Relaxed structures: CoIr3

In CoIr3, a fraction x of the Ir atoms was replaced by Ni. Every composition used one cell of 8 atoms with 6 of these sites, and the atoms and the lattice relaxed.

CoNiIr2 (P4/mmm), spin-polarized, relaxed in r2SCAN (VASP):
{"group": "P4/mmm", "cell": {"a": 3.783, "c": 3.57}, "sites": [["Co", "1a", 0, 0, 0], ["Ir", "2e", 0, 0.5, 0.5], ["Ni", "1c", 0.5, 0.5, 0]]}

CoNiIr2 (P4/mmm), spin-polarized, relaxed in PBEsol (Quantum ESPRESSO):
{"group": "P4/mmm", "cell": {"a": 3.716, "c": 3.553}, "sites": [["Co", "1a", 0, 0, 0], ["Ir", "2e", 0, 0.5, 0.5], ["Ni", "1c", 0.5, 0.5, 0]]}

CoNi2Ir (P4/mmm), spin-polarized, relaxed in r2SCAN (VASP):
{"group": "P4/mmm", "cell": {"a": 3.574, "c": 3.7}, "sites": [["Co", "1a", 0, 0, 0], ["Ir", "1c", 0.5, 0.5, 0], ["Ni", "2e", 0, 0.5, 0.5]]}

CoNi2Ir (P4/mmm), spin-polarized, relaxed in PBEsol (Quantum ESPRESSO):
{"group": "P4/mmm", "cell": {"a": 3.554, "c": 3.634}, "sites": [["Co", "1a", 0, 0, 0], ["Ir", "1c", 0.5, 0.5, 0], ["Ni", "2e", 0, 0.5, 0.5]]}

Co2Ni5Ir (I4/mmm), spin-polarized, relaxed in PBEsol (Quantum ESPRESSO):
{"group": "I4/mmm", "cell": {"a": 4.969, "c": 7.13}, "sites": [["Co", "4c", 0, 0.5, 0], ["Ir", "2b", 0, 0, 0.5], ["Ni", "2a", 0, 0, 0], ["Ni", "8f", 0.25, 0.25, 0.25]]}

CoNi3 (Pm-3m), spin-polarized, relaxed in r2SCAN (VASP):
{"group": "Pm-3m", "cell": {"a": 3.484}, "sites": [["Co", "1a", 0, 0, 0], ["Ni", "3c", 0, 0.5, 0.5]]}
